Relaxed structures: YLuNb2O8

One point defect at a time was put into YLuNb2O8: O vacancy (site 4 of 4); Nb vacancy (site 2 of 2). The perfect cell has 24 atoms. Its lattice was held, and the atoms relaxed.

YLuNb2O8 (P2), relaxed in r2SCAN (VASP):
{"group": "P2", "cell": {"a": 5.082, "b": 5.397, "c": 5.285, "beta": 95.5}, "sites": [["Lu", "1a", 0, 0.7598, 0], ["Nb", "1c", 0.5, 0.2945, 0], ["Nb", "1d", 0.5, 0.7062, 0.5], ["O", "2e", 0.2518, 0.9215, 0.3403], ["O", "2e", 0.252, 0.0751, 0.8451], ["O", "2e", 0.2621, 0.5611, 0.7316], ["O", "2e", 0.2629, 0.4418, 0.2292], ["Y", "1b", 0, 0.2407, 0.5]]}

YLuNb2O8 (P2), relaxed in PBEsol (VASP):
{"group": "P2", "cell": {"a": 5.067, "b": 5.366, "c": 5.255, "beta": 95.95}, "sites": [["Lu", "1a", 0, 0.76, 0], ["Nb", "1c", 0.5, 0.2969, 0], ["Nb", "1d", 0.5, 0.7039, 0.5], ["O", "2e", 0.2504, 0.9227, 0.3422], ["O", "2e", 0.2507, 0.0741, 0.8468], ["O", "2e", 0.2619, 0.5596, 0.7332], ["O", "2e", 0.2626, 0.4429, 0.2311], ["Y", "1b", 0, 0.2404, 0.5]]}

YLuNb2O8 (P2), relaxed in SG4 (VASP):
{"group": "P2", "cell": {"a": 5.066, "b": 5.371, "c": 5.256, "beta": 96.0}, "sites": [["Lu", "1a", 0, 0.7599, 0], ["Nb", "1c", 0.5, 0.2974, 0], ["Nb", "1d", 0.5, 0.7034, 0.5], ["O", "2e", 0.2504, 0.9222, 0.343], ["O", "2e", 0.2507, 0.075, 0.8472], ["O", "2e", 0.2622, 0.5598, 0.7333], ["O", "2e", 0.2628, 0.4425, 0.2314], ["Y", "1b", 0, 0.2404, 0.5]]}
